Relaxed structures: Cd3HgS3Te

In Cd3HgS3Te, one S atom in 12 (site 2 of 3) was replaced by P, Br or Bi. All runs used one cell of 32 atoms, in which the atoms and the lattice relaxed.

P substituting for S (site 2 of 3) in Cd3HgS3Te (Pmm2), 1 in 12, spin-polarized, relaxed in r2SCAN:
{"group": "Fmm2", "cell": {"a": 8.388, "b": 17.213, "c": 24.539}, "sites": [["Cd", "8b", 0.25, 0.25, 0.2532], ["Cd", "8b", 0.25, 0.25, 0.487], ["Cd", "8c", 0, 0.1242, 0.8696], ["Cd", "8c", 0, 0.1264, 0.3718], ["Cd", "8d", 0.2459, 0, 0.2564], ["Cd", "8d", 0.2499, 0, 0.4879], ["Hg", "8c", 0, 0.1155, 0.6455], ["Hg", "8c", 0, 0.1234, 0.1343], ["P", "4a", 0, 0, 0.7018], ["S", "4a", 0, 0, 0.1942], ["S", "4a", 0, 0, 0.4281], ["S", "4a", 0, 0, 0.9283], ["S", "8c", 0, 0.2477, 0.1934], ["S", "8c", 0, 0.2483, 0.9283], ["S", "16e", 0.2474, 0.1266, 0.3123], ["Te", "16e", 0.2411, 0.1259, 0.5609]]}

P substituting for S (site 2 of 3) in Cd3HgS3Te (Pmm2), 1 in 12, spin-polarized, relaxed in PBEsol:
{"group": "Fmm2", "cell": {"a": 8.297, "b": 17.033, "c": 24.359}, "sites": [["Cd", "8b", 0.25, 0.25, 0.013], ["Cd", "8b", 0.25, 0.25, 0.2465], ["Cd", "8c", 0, 0.124, 0.6302], ["Cd", "8c", 0, 0.1263, 0.128], ["Cd", "8d", 0.2466, 0, 0.2439], ["Cd", "8d", 0.2497, 0, 0.0118], ["Hg", "8c", 0, 0.1169, 0.8548], ["Hg", "8c", 0, 0.1232, 0.3658], ["P", "4a", 0, 0, 0.7989], ["S", "4a", 0, 0, 0.0718], ["S", "4a", 0, 0, 0.3059], ["S", "4a", 0, 0, 0.5713], ["S", "8c", 0, 0.2475, 0.3066], ["S", "8c", 0, 0.2483, 0.5717], ["S", "16e", 0.2475, 0.1264, 0.1877], ["Te", "16e", 0.2406, 0.126, 0.9391]]}

Br substituting for S (site 2 of 3) in Cd3HgS3Te (Pmm2), 1 in 12, relaxed in r2SCAN:
{"group": "Fmm2", "cell": {"a": 8.688, "b": 17.427, "c": 24.124}, "sites": [["Br", "4a", 0, 0, 0.8031], ["Cd", "8b", 0.25, 0.25, 0.0134], ["Cd", "8b", 0.25, 0.25, 0.2435], ["Cd", "8c", 0, 0.125, 0.6274], ["Cd", "8c", 0, 0.1266, 0.1288], ["Cd", "8d", 0.2379, 0, 0.2382], ["Cd", "8d", 0.2454, 0, 0.0152], ["Hg", "8c", 0, 0.1226, 0.3599], ["Hg", "8c", 0, 0.157, 0.8785], ["S", "4a", 0, 0, 0.0734], ["S", "4a", 0, 0, 0.3], ["S", "4a", 0, 0, 0.5706], ["S", "8c", 0, 0.2478, 0.3003], ["S", "8c", 0, 0.2496, 0.0709], ["S", "16e", 0.2488, 0.126, 0.6854], ["Te", "16e", 0.2409, 0.1241, 0.4397]]}

Br substituting for S (site 2 of 3) in Cd3HgS3Te (Pmm2), 1 in 12, relaxed in PBEsol:
{"group": "Fmm2", "cell": {"a": 8.597, "b": 17.222, "c": 23.953}, "sites": [["Br", "4a", 0, 0, 0.8044], ["Cd", "8b", 0.25, 0.25, 0.0131], ["Cd", "8b", 0.25, 0.25, 0.2437], ["Cd", "8c", 0, 0.1251, 0.6273], ["Cd", "8c", 0, 0.1265, 0.1288], ["Cd", "8d", 0.2378, 0, 0.2387], ["Cd", "8d", 0.2458, 0, 0.015], ["Hg", "8c", 0, 0.1232, 0.36], ["Hg", "8c", 0, 0.1544, 0.8775], ["S", "4a", 0, 0, 0.0731], ["S", "4a", 0, 0, 0.3008], ["S", "4a", 0, 0, 0.5705], ["S", "8c", 0, 0.2478, 0.3006], ["S", "8c", 0, 0.2496, 0.0706], ["S", "16e", 0.2487, 0.126, 0.6856], ["Te", "16e", 0.2403, 0.124, 0.4396]]}

Bi substituting for S (site 2 of 3) in Cd3HgS3Te (Pmm2), 1 in 12, relaxed in r2SCAN:
{"group": "Fmm2", "cell": {"a": 8.516, "b": 17.331, "c": 24.644}, "sites": [["Bi", "4a", 0, 0, 0.7964], ["Cd", "8b", 0.25, 0.25, 0.0143], ["Cd", "8b", 0.25, 0.25, 0.2474], ["Cd", "8c", 0, 0.1239, 0.6303], ["Cd", "8c", 0, 0.1283, 0.1256], ["Cd", "8d", 0.2191, 0, 0.2354], ["Cd", "8d", 0.2493, 0, 0.5133], ["Hg", "8c", 0, 0.1245, 0.3659], ["Hg", "8c", 0, 0.1255, 0.8644], ["S", "4a", 0, 0, 0.072], ["S", "4a", 0, 0, 0.3057], ["S", "4a", 0, 0, 0.5726], ["S", "8c", 0, 0.2449, 0.3054], ["S", "8c", 0, 0.247, 0.5713], ["S", "16e", 0.2449, 0.1288, 0.1853], ["Te", "16e", 0.2498, 0.1263, 0.4415]]}

Bi substituting for S (site 2 of 3) in Cd3HgS3Te (Pmm2), 1 in 12, relaxed in PBEsol:
{"group": "Fmm2", "cell": {"a": 8.45, "b": 17.129, "c": 24.427}, "sites": [["Bi", "4a", 0, 0, 0.798], ["Cd", "8b", 0.25, 0.25, 0.0146], ["Cd", "8b", 0.25, 0.25, 0.2471], ["Cd", "8c", 0, 0.1236, 0.6301], ["Cd", "8c", 0, 0.1279, 0.1257], ["Cd", "8d", 0.2211, 0, 0.2359], ["Cd", "8d", 0.2496, 0, 0.5129], ["Hg", "8c", 0, 0.1236, 0.3658], ["Hg", "8c", 0, 0.1284, 0.865], ["S", "4a", 0, 0, 0.0715], ["S", "4a", 0, 0, 0.3057], ["S", "4a", 0, 0, 0.5719], ["S", "8c", 0, 0.2449, 0.3054], ["S", "8c", 0, 0.2471, 0.5713], ["S", "16e", 0.2452, 0.1287, 0.1852], ["Te", "16e", 0.2496, 0.1266, 0.4412]]}
